Relaxed structures: Co2Pt4CuAl

Films of Co2Pt4CuAl with (010) faces were cut to different thicknesses. Each has the bulk's composition, and bare surfaces. Indices refer to the conventional cell of the ordered crystal (Cm). The in-plane lattice was held at the bulk's, and all atoms relaxed.

Co2Pt4CuAl (Cm), spin-polarized, relaxed in PBEsol:
{"group": "Cm", "cell": {"a": 16.918, "b": 2.721, "c": 4.684, "beta": 94.87}, "sites": [["Al", "2a", 0.2492, 0, 0.7493], ["Co", "2a", 0.251, 0.5, 0.2504], ["Co", "2a", 0.5, 0, 0.5016], ["Cu", "2a", 0.4999, 0.5, 0.9966], ["Pt", "2a", 0.1247, 0, 0.367], ["Pt", "2a", 0.1274, 0.5, 0.8698], ["Pt", "2a", 0.373, 0.5, 0.6304], ["Pt", "2a", 0.3749, 0, 0.1347]]}

The (010) surface of Co2Pt4CuAl (Cm), 4.1 Å film, spin-polarized, relaxed in PBEsol:
24
Lattice="4.6839 0 0 -1.4358 16.8569 0 0 0 15.7209" pbc="T T F"
Al 0.726 4.254 6.433
Pt 3.835 2.234 6.515
Pt 2.318 6.249 6.502
Cu -0.696 8.363 6.601
Pt 0.929 10.523 6.55
Pt -0.599 14.721 6.557
Co 2.53 12.605 6.738
Co 2.319 0.044 6.775
Cu 4.668 0.069 7.86
Pt 1.492 2.254 7.86
Co 3.083 4.25 7.86
Pt -0.005 6.245 7.86
Co 1.637 8.359 7.86
Pt 3.249 10.45 7.86
Al 0.177 12.623 7.86
Pt 1.762 14.761 7.86
Co 2.319 0.044 8.946
Co 2.53 12.605 8.983
Cu -0.696 8.363 9.12
Pt 3.835 2.234 9.206
Pt 2.318 6.249 9.219
Pt 0.929 10.523 9.171
Pt -0.599 14.721 9.164
Al 0.726 4.254 9.287

The (010) surface of Co2Pt4CuAl (Cm), 5.4 Å film, spin-polarized, relaxed in r2SCAN:
32
Lattice="4.7482 0.005 0 -1.4378 16.8636 0 0 0 17.0814" pbc="T T F"
Pt -0.655 14.774 6.433
Al 0.825 4.236 6.55
Pt 0.895 10.509 6.464
Pt 3.943 2.336 6.65
Co 2.474 12.63 6.561
Co 2.314 0.123 6.74
Pt 2.451 6.121 6.664
Cu -0.678 8.294 6.674
Al 0.105 12.658 7.481
Pt 3.25 10.485 7.64
Pt 1.75 14.805 7.611
Cu 4.727 0.062 7.793
Co 1.673 8.374 7.831
Pt 1.549 2.253 7.885
Pt 0.097 6.206 7.901
Co 3.202 4.219 8.149
Co 2.483 12.65 8.932
Pt 0.83 10.684 9.197
Pt -0.622 14.638 9.18
Cu 4.008 8.494 9.289
Co 0.954 16.806 9.25
Pt 3.969 2.053 9.441
Pt 2.468 6.374 9.471
Al 0.824 4.227 9.6
Co 1.595 8.555 10.341
Pt 3.225 10.768 10.431
Pt 1.732 14.553 10.418
Cu -1.397 16.725 10.408
Co 3.193 4.198 10.52
Al 0.107 12.668 10.531
Pt 1.614 2.077 10.618
Pt 0.064 6.342 10.648

The (010) surface of Co2Pt4CuAl (Cm), 5.4 Å film, spin-polarized, relaxed in PBEsol:
32
Lattice="4.6839 0 0 -1.4358 16.8569 0 0 0 17.0814" pbc="T T F"
Pt -0.631 14.759 6.415
Pt 0.852 10.472 6.504
Pt 3.841 2.313 6.634
Al 0.757 4.278 6.583
Co 2.465 12.597 6.605
Pt 2.423 6.163 6.712
Cu -0.674 8.307 6.725
Co 2.311 0.095 6.876
Al 0.111 12.644 7.511
Pt 1.734 14.764 7.593
Pt 3.162 10.462 7.699
Cu 4.67 0.051 7.759
Pt 1.5 2.254 7.854
Co 1.658 8.384 7.924
Pt 0.095 6.246 7.952
Co 3.146 4.21 8.168
Co 2.428 12.639 8.913
Pt -0.623 14.675 9.13
Pt 0.782 10.682 9.228
Co 0.94 16.813 9.158
Cu 3.952 8.479 9.323
Pt 3.88 2.034 9.382
Pt 2.451 6.335 9.488
Al 0.829 4.215 9.57
Co 1.593 8.524 10.205
Pt 3.123 10.742 10.447
Pt 1.705 14.592 10.369
Cu -1.392 16.735 10.356
Co 3.183 4.169 10.476
Al 0.039 12.706 10.498
Pt 1.57 2.044 10.577
Pt 0.087 6.33 10.667

The (010) surface of Co2Pt4CuAl (Cm), 6.8 Å film, spin-polarized, relaxed in r2SCAN:
40
Lattice="4.7482 0.005 0 -1.4378 16.8636 0 0 0 18.4418" pbc="T T F"
Al 0.776 4.245 6.368
Pt 3.927 2.316 6.53
Pt 2.439 6.109 6.498
Cu -0.709 8.367 6.611
Pt 0.935 10.549 6.553
Pt -0.679 14.742 6.566
Co 2.361 0.057 6.78
Co 2.499 12.63 6.761
Pt 0.09 6.245 7.749
Co 1.695 8.376 7.729
Al 0.127 12.645 7.693
Cu 4.729 0.046 7.795
Pt 1.525 2.244 7.759
Pt 3.305 10.495 7.784
Pt 1.721 14.767 7.791
Co 3.162 4.238 7.987
Co 2.279 0.038 9.221
Pt 3.89 2.068 9.221
Al 0.793 4.265 9.221
Pt 2.486 6.438 9.221
Cu -0.589 8.404 9.221
Pt 0.914 10.563 9.221
Co 2.495 12.618 9.221
Pt -0.648 14.674 9.221
Co 3.162 4.238 10.455
Cu 4.729 0.046 10.647
Pt 1.525 2.244 10.683
Pt 0.09 6.245 10.693
Co 1.695 8.376 10.713
Pt 3.305 10.495 10.658
Al 0.127 12.645 10.749
Pt 1.721 14.767 10.651
Co 2.361 0.057 11.662
Co 2.499 12.63 11.681
Cu -0.709 8.367 11.831
Pt 3.927 2.316 11.912
Pt 2.439 6.109 11.944
Pt 0.935 10.549 11.889
Pt -0.679 14.742 11.876
Al 0.776 4.245 12.074

The (010) surface of Co2Pt4CuAl (Cm), 6.8 Å film, spin-polarized, relaxed in PBEsol:
40
Lattice="4.6839 0 0 -1.4358 16.8569 0 0 0 18.4418" pbc="T T F"
Al 0.761 4.238 6.414
Pt 3.841 2.242 6.547
Pt 2.396 6.198 6.554
Pt 0.894 10.53 6.583
Pt -0.65 14.742 6.581
Cu -0.699 8.378 6.679
Co 2.461 12.631 6.802
Co 2.336 0.035 6.885
Al 0.118 12.642 7.715
Cu 4.673 0.037 7.841
Pt 1.492 2.22 7.784
Pt 0.076 6.25 7.774
Pt 3.208 10.492 7.798
Pt 1.714 14.749 7.821
Co 1.66 8.399 7.946
Co 3.121 4.222 7.96
Co 2.286 0.026 9.221
Pt 3.818 2.094 9.221
Al 0.778 4.249 9.221
Pt 2.441 6.352 9.221
Cu -0.65 8.402 9.221
Pt 0.863 10.572 9.221
Co 2.49 12.593 9.221
Pt -0.627 14.697 9.221
Co 3.121 4.222 10.482
Co 1.66 8.399 10.496
Cu 4.673 0.037 10.601
Pt 3.208 10.492 10.644
Pt 1.714 14.749 10.621
Pt 1.492 2.22 10.658
Pt 0.076 6.25 10.668
Al 0.118 12.642 10.727
Co 2.336 0.035 11.557
Co 2.461 12.631 11.64
Cu -0.699 8.378 11.763
Pt 3.841 2.242 11.895
Pt 2.396 6.198 11.888
Pt 0.894 10.53 11.859
Pt -0.65 14.742 11.86
Al 0.761 4.238 12.027
